Relaxed structures: Ti8C3N4

In Ti8C3N4, one C atom in 6 (site 2 of 2) was replaced by B, Si or P. All runs used one cell of 30 atoms, in which the atoms and the lattice relaxed.

Ti8C3N4 (C2/m), relaxed in HSE06:
{"group": "C2/m", "cell": {"a": 8.478, "b": 8.49, "c": 5.994, "beta": 134.91}, "sites": [["C", "2a", 0, 0, 0], ["C", "4e", 0.25, 0.25, 0], ["N", "2b", 0, 0.5, 0], ["N", "2d", 0, 0.5, 0.5], ["N", "4f", 0.25, 0.25, 0.5], ["Ti", "4g", 0, 0.2478, 0], ["Ti", "4h", 0, 0.258, 0.5], ["Ti", "4i", 0.241, 0.5, 0.9842], ["Ti", "4i", 0.2422, 0.5, 0.501]]}

Ti8C3N4 (C2/m), relaxed in HISS:
{"group": "C2/m", "cell": {"a": 8.449, "b": 8.461, "c": 5.974, "beta": 134.92}, "sites": [["C", "2a", 0, 0, 0], ["C", "4e", 0.25, 0.25, 0], ["N", "2b", 0, 0.5, 0], ["N", "2d", 0, 0.5, 0.5], ["N", "4f", 0.25, 0.25, 0.5], ["Ti", "4g", 0, 0.2477, 0], ["Ti", "4h", 0, 0.258, 0.5], ["Ti", "4i", 0.2413, 0.5, 0.9843], ["Ti", "4i", 0.2425, 0.5, 0.5014]]}

B substituting for C (site 2 of 2) in Ti8C3N4 (C2/m), 1 in 6, relaxed in r2SCAN:
30
Lattice="-0.0072 -4.2754 -4.2758 -0.0112 4.284 -4.2844 8.5448 -0.004 0.0015" pbc="T T T"
Ti 2.135 -0.018 -8.498
Ti 2.123 -2.072 -6.441
Ti 0.058 0.007 -6.428
N 2.122 0.005 -6.42
Ti 4.187 0.004 -6.412
Ti 2.122 2.083 -6.399
N 4.268 2.141 -6.416
N 8.52 2.14 -6.415
B 2.128 -2.137 -4.278
Ti 4.287 -2.127 -4.278
C 6.4 -2.139 -4.277
Ti 8.514 -2.15 -4.276
Ti 2.11 0.029 -4.342
C 4.27 0.004 -4.281
N 8.523 0.006 -4.283
C 2.126 2.143 -4.282
Ti 4.273 2.123 -4.281
C 6.398 2.141 -4.281
Ti 8.524 2.159 -4.282
N 4.274 4.277 -4.279
C 8.527 4.279 -4.282
Ti 6.409 0.004 -4.213
Ti 6.404 -2.075 -2.135
Ti 4.318 -0.001 -2.147
N 6.404 -0.001 -2.139
Ti 8.49 -0.001 -2.131
N 4.277 2.142 -2.147
Ti 6.404 2.073 -2.143
N 8.529 2.141 -2.146
Ti 6.399 -0.005 -0.065

B substituting for C (site 2 of 2) in Ti8C3N4 (C2/m), 1 in 6, relaxed in PBEsol:
30
Lattice="-0.0064 -4.2451 -4.2468 -0.0101 4.2531 -4.2548 8.484 -0.0038 -0.0002" pbc="T T T"
C 8.462 0.004 -8.501
Ti 2.121 -0.022 -8.441
Ti 2.109 -2.058 -6.401
Ti 0.063 0.006 -6.381
N 2.109 0.005 -6.376
Ti 4.154 0.004 -6.372
Ti 2.108 2.068 -6.351
N 4.237 2.126 -6.374
N 8.462 2.125 -6.375
Ti 2.096 0.032 -4.312
C 4.239 0.002 -4.252
N 8.465 0.004 -4.255
C 2.112 2.128 -4.253
Ti 4.244 2.113 -4.252
C 6.354 2.126 -4.253
Ti 8.463 2.138 -4.254
N 4.243 4.247 -4.251
B 2.114 -2.121 -4.249
Ti 4.264 -2.116 -4.249
C 6.356 -2.123 -4.249
Ti 8.448 -2.13 -4.249
Ti 6.364 0.005 -4.185
Ti 6.359 -2.06 -2.121
Ti 4.291 -0.001 -2.13
N 6.359 -0.001 -2.126
Ti 8.426 -0.001 -2.121
N 4.246 2.127 -2.131
Ti 6.358 2.058 -2.13
N 8.471 2.126 -2.131
Ti 6.353 -0.006 -0.066

B substituting for C (site 2 of 2) in Ti8C3N4 (C2/m), 1 in 6, relaxed in HSE06:
30
Lattice="-0.0061 -4.2518 -4.2521 -0.0097 4.2597 -4.26 8.4964 -0.0037 -0.001" pbc="T T T"
Ti 2.124 -0.018 -8.447
Ti 2.113 -2.058 -6.405
Ti 0.064 0.006 -6.392
N 2.112 0.005 -6.384
Ti 4.161 0.004 -6.377
Ti 2.112 2.068 -6.364
N 4.246 2.128 -6.381
N 8.473 2.128 -6.381
B 2.117 -2.125 -4.254
Ti 4.263 -2.115 -4.255
C 6.365 -2.127 -4.255
Ti 8.468 -2.138 -4.255
Ti 2.101 0.028 -4.321
C 4.247 0.004 -4.258
N 8.475 0.006 -4.262
C 2.115 2.131 -4.258
Ti 4.249 2.111 -4.258
C 6.364 2.129 -4.259
Ti 8.478 2.147 -4.26
N 4.252 4.252 -4.256
C 8.48 4.254 -4.259
Ti 6.373 0.003 -4.188
Ti 6.369 -2.058 -2.126
Ti 4.298 -0.001 -2.136
N 6.368 -0.001 -2.129
Ti 8.439 -0.001 -2.121
N 4.254 2.13 -2.136
Ti 6.368 2.057 -2.132
N 8.481 2.13 -2.137
Ti 6.364 -0.005 -0.07

B substituting for C (site 2 of 2) in Ti8C3N4 (C2/m), 1 in 6, relaxed in HISS:
30
Lattice="-0.0062 -4.2369 -4.2369 -0.0096 4.2445 -4.2446 8.4702 -0.0034 -0.0009" pbc="T T T"
Ti 2.116 -0.016 -8.417
Ti 2.106 -2.052 -6.38
Ti 0.06 0.006 -6.371
N 2.106 0.005 -6.361
Ti 4.151 0.004 -6.352
N 4.233 2.121 -6.357
N 8.446 2.121 -6.357
Ti 2.105 2.061 -6.343
Ti 2.095 0.026 -4.306
B 2.111 -2.117 -4.239
Ti 4.245 -2.106 -4.24
C 6.346 -2.119 -4.24
Ti 8.446 -2.132 -4.239
C 4.234 0.005 -4.243
Ti 6.352 0.003 -4.174
N 8.449 0.007 -4.246
C 2.109 2.123 -4.243
Ti 4.234 2.102 -4.242
C 6.344 2.122 -4.243
Ti 8.454 2.142 -4.244
N 4.239 4.236 -4.24
C 8.454 4.239 -4.244
Ti 6.349 -2.052 -2.119
Ti 4.284 -0.001 -2.13
N 6.349 -0.001 -2.121
Ti 8.413 -0.001 -2.112
N 4.241 2.123 -2.129
Ti 6.348 2.05 -2.123
N 8.454 2.123 -2.13
Ti 6.346 -0.004 -0.068

Si substituting for C (site 2 of 2) in Ti8C3N4 (C2/m), 1 in 6, relaxed in r2SCAN:
30
Lattice="-0.0051 -4.3059 -4.31 -0.016 4.3514 -4.3555 8.634 -0.0109 0.0041" pbc="T T T"
Ti 0.056 0.037 -6.512
N 2.143 0.031 -6.498
Ti 4.23 0.026 -6.484
N 4.33 2.182 -6.49
N 8.584 2.18 -6.49
Ti 2.145 2.11 -6.383
Ti 2.122 0.144 -4.419
Ti 8.472 -2.164 -4.316
Si 2.151 -2.144 -4.32
Ti 4.463 -2.136 -4.321
C 6.468 -2.15 -4.318
C 4.328 0.022 -4.335
Ti 6.477 0.03 -4.25
N 8.587 0.032 -4.342
C 2.145 2.184 -4.343
Ti 4.348 2.157 -4.338
C 6.462 2.179 -4.341
Ti 8.576 2.201 -4.344
Ti 2.169 4.225 -4.267
N 4.338 4.326 -4.34
C 8.596 4.336 -4.347
Ti 2.146 2.259 -2.304
Ti 4.374 0.004 -2.175
N 6.47 0.003 -2.163
Ti 8.567 0.002 -2.152
Ti 6.47 2.087 -2.189
N 4.34 2.178 -2.192
N 8.594 2.176 -2.192
Ti 6.47 -2.08 -2.138
Ti 6.463 -0.024 -0.076

Si substituting for C (site 2 of 2) in Ti8C3N4 (C2/m), 1 in 6, relaxed in PBEsol:
30
Lattice="-0.0037 -4.2749 -4.2798 -0.0155 4.3203 -4.3252 8.5693 -0.0117 0.0023" pbc="T T T"
C 8.533 0.032 -8.599
Ti 0.062 0.037 -6.463
N 2.128 0.031 -6.453
Ti 4.194 0.026 -6.443
N 4.295 2.166 -6.449
N 8.526 2.165 -6.449
Ti 2.129 2.095 -6.335
Ti 2.106 0.146 -4.388
Si 2.136 -2.129 -4.291
Ti 4.432 -2.128 -4.291
C 6.42 -2.135 -4.289
Ti 8.408 -2.142 -4.288
C 4.292 0.019 -4.305
N 8.527 0.029 -4.313
Ti 4.313 2.146 -4.309
C 2.13 2.169 -4.313
C 6.414 2.163 -4.312
Ti 8.515 2.179 -4.315
N 4.302 4.297 -4.312
Ti 6.428 0.03 -4.221
Ti 2.153 4.191 -4.239
Ti 2.131 2.242 -2.291
Ti 4.343 0.004 -2.157
Ti 6.421 2.07 -2.175
N 4.303 2.161 -2.175
N 8.534 2.159 -2.175
Ti 6.423 -2.065 -2.124
N 6.422 0.003 -2.149
Ti 8.501 0.002 -2.142
Ti 6.416 -0.025 -0.078

Si substituting for C (site 2 of 2) in Ti8C3N4 (C2/m), 1 in 6, relaxed in HSE06:
30
Lattice="-0.004 -4.2812 -4.2852 -0.0142 4.3281 -4.3321 8.5857 -0.0101 0.0013" pbc="T T T"
Ti 0.062 0.037 -6.475
N 2.133 0.033 -6.463
Ti 4.203 0.028 -6.45
N 4.308 2.17 -6.456
N 8.539 2.169 -6.457
Ti 2.134 2.096 -6.347
Ti 2.113 0.145 -4.4
Ti 8.425 -2.151 -4.295
Si 2.14 -2.131 -4.297
Ti 4.44 -2.122 -4.297
C 6.433 -2.136 -4.296
C 4.306 0.023 -4.313
N 8.539 0.034 -4.323
Ti 4.325 2.146 -4.316
C 2.135 2.173 -4.32
C 6.428 2.168 -4.319
Ti 8.53 2.19 -4.323
N 4.316 4.302 -4.316
C 8.549 4.313 -4.326
Ti 6.441 0.031 -4.226
Ti 2.157 4.201 -4.24
Ti 2.136 2.251 -2.293
Ti 4.359 0.005 -2.163
N 6.435 0.004 -2.153
Ti 6.434 2.07 -2.178
N 4.316 2.167 -2.182
N 8.547 2.166 -2.183
Ti 6.435 -2.062 -2.128
Ti 8.51 0.003 -2.144
Ti 6.428 -0.023 -0.081

Si substituting for C (site 2 of 2) in Ti8C3N4 (C2/m), 1 in 6, relaxed in HISS:
30
Lattice="-0.0039 -4.2658 -4.2694 -0.0134 4.3121 -4.3157 8.5584 -0.0096 0.0004" pbc="T T T"
Ti 0.059 0.037 -6.453
N 2.127 0.032 -6.439
Ti 4.194 0.028 -6.425
N 4.297 2.162 -6.431
N 8.512 2.162 -6.432
Ti 2.127 2.088 -6.325
Ti 2.108 0.144 -4.384
Si 2.133 -2.124 -4.281
Ti 4.425 -2.113 -4.281
C 6.413 -2.128 -4.281
Ti 8.4 -2.144 -4.28
C 4.294 0.024 -4.297
N 8.512 0.035 -4.308
Ti 4.313 2.137 -4.301
C 2.129 2.165 -4.304
C 6.408 2.16 -4.304
Ti 8.502 2.184 -4.307
N 4.304 4.286 -4.3
C 8.522 4.297 -4.31
Ti 6.419 0.03 -4.213
Ti 2.149 4.187 -4.224
Ti 2.13 2.243 -2.284
Ti 4.346 0.005 -2.157
Ti 6.414 2.064 -2.17
N 4.303 2.159 -2.175
N 8.519 2.159 -2.176
Ti 6.415 -2.055 -2.121
N 6.414 0.004 -2.146
Ti 8.483 0.004 -2.135
Ti 6.41 -0.022 -0.079

P substituting for C (site 2 of 2) in Ti8C3N4 (C2/m), 1 in 6, relaxed in r2SCAN:
30
Lattice="-0.01 -4.302 -4.3016 -0.0097 4.3424 -4.3419 8.6402 0.0003 0.0026" pbc="T T T"
Ti 0.049 0.03 -6.488
N 2.145 0.03 -6.482
Ti 4.242 0.03 -6.476
N 4.325 2.189 -6.479
N 8.606 2.185 -6.478
Ti 2.147 2.099 -6.375
Ti 2.138 0.133 -4.412
Ti 8.476 -2.165 -4.308
P 2.15 -2.141 -4.311
Ti 4.465 -2.117 -4.311
C 6.47 -2.141 -4.31
C 4.33 0.028 -4.324
N 8.607 0.035 -4.326
C 2.15 2.181 -4.331
Ti 4.358 2.16 -4.33
C 6.47 2.181 -4.33
Ti 8.583 2.203 -4.33
Ti 2.163 4.23 -4.251
N 4.334 4.328 -4.334
C 8.611 4.334 -4.336
Ti 6.484 0.034 -4.245
Ti 2.154 2.264 -2.288
Ti 4.397 0.012 -2.166
N 6.475 0.01 -2.159
Ti 8.553 0.008 -2.152
Ti 6.477 2.094 -2.179
N 4.335 2.178 -2.182
N 8.616 2.174 -2.181
Ti 6.474 -2.073 -2.139
Ti 6.467 -0.013 -0.073

P substituting for C (site 2 of 2) in Ti8C3N4 (C2/m), 1 in 6, relaxed in PBEsol:
30
Lattice="-0.0083 -4.2706 -4.2717 -0.0093 4.3117 -4.3127 8.5742 -0.001 0.0006" pbc="T T T"
Ti 0.055 0.031 -6.442
N 2.13 0.031 -6.438
Ti 4.206 0.03 -6.434
N 4.291 2.172 -6.437
N 8.544 2.17 -6.437
Ti 2.131 2.084 -6.333
Ti 2.121 0.131 -4.382
P 2.135 -2.125 -4.282
Ti 4.427 -2.109 -4.282
C 6.422 -2.126 -4.281
Ti 8.417 -2.142 -4.281
C 4.295 0.027 -4.295
N 8.544 0.032 -4.298
Ti 4.318 2.15 -4.301
C 2.135 2.166 -4.302
C 6.422 2.165 -4.302
Ti 8.525 2.181 -4.303
N 4.3 4.298 -4.306
C 8.549 4.304 -4.309
Ti 6.434 0.032 -4.216
Ti 2.148 4.201 -4.222
Ti 2.138 2.248 -2.271
Ti 6.427 2.077 -2.166
N 4.3 2.161 -2.167
N 8.552 2.158 -2.167
Ti 6.425 -2.058 -2.126
Ti 4.366 0.011 -2.149
N 6.426 0.01 -2.146
Ti 8.487 0.008 -2.142
Ti 6.419 -0.013 -0.075

P substituting for C (site 2 of 2) in Ti8C3N4 (C2/m), 1 in 6, relaxed in HSE06:
30
Lattice="-0.0089 -4.2772 -4.2761 -0.0083 4.3183 -4.3172 8.5928 0.0006 0.0003" pbc="T T T"
Ti 0.058 0.031 -6.45
N 2.135 0.031 -6.445
Ti 4.212 0.031 -6.44
N 4.302 2.177 -6.443
N 8.562 2.175 -6.442
Ti 2.136 2.082 -6.338
Ti 2.129 0.133 -4.393
Ti 8.427 -2.151 -4.286
P 2.139 -2.128 -4.286
Ti 4.444 -2.105 -4.287
C 6.436 -2.128 -4.286
C 4.308 0.029 -4.301
N 8.56 0.035 -4.303
Ti 4.338 2.149 -4.307
C 2.14 2.17 -4.307
C 6.436 2.17 -4.307
Ti 8.534 2.191 -4.307
N 4.312 4.304 -4.31
C 8.564 4.311 -4.313
Ti 6.448 0.034 -4.219
Ti 2.151 4.206 -4.221
Ti 2.144 2.258 -2.275
Ti 4.381 0.013 -2.154
Ti 6.442 2.076 -2.167
N 4.31 2.165 -2.171
N 8.57 2.163 -2.17
Ti 6.439 -2.055 -2.129
N 6.44 0.011 -2.148
Ti 8.5 0.009 -2.142
Ti 6.433 -0.012 -0.077

P substituting for C (site 2 of 2) in Ti8C3N4 (C2/m), 1 in 6, relaxed in HISS:
30
Lattice="-0.0087 -4.2619 -4.2603 -0.0079 4.3025 -4.3008 8.5647 0.0009 -0.0003" pbc="T T T"
Ti 0.055 0.031 -6.428
N 2.129 0.031 -6.421
Ti 4.202 0.03 -6.414
N 4.289 2.169 -6.419
N 8.535 2.167 -6.418
Ti 2.129 2.074 -6.314
Ti 2.124 0.133 -4.376
P 2.133 -2.121 -4.27
Ti 4.432 -2.096 -4.271
C 6.415 -2.12 -4.271
Ti 8.398 -2.144 -4.27
C 4.295 0.029 -4.285
N 8.532 0.035 -4.287
Ti 4.327 2.14 -4.291
C 2.133 2.162 -4.291
C 6.415 2.162 -4.291
Ti 8.504 2.184 -4.291
N 4.299 4.289 -4.294
C 8.536 4.295 -4.297
Ti 6.425 0.034 -4.206
Ti 2.142 4.19 -4.206
Ti 2.137 2.249 -2.268
Ti 6.421 2.07 -2.159
N 4.296 2.157 -2.163
N 8.542 2.155 -2.163
Ti 6.418 -2.048 -2.122
Ti 4.366 0.012 -2.148
N 6.419 0.011 -2.14
Ti 8.473 0.009 -2.133
Ti 6.414 -0.012 -0.075
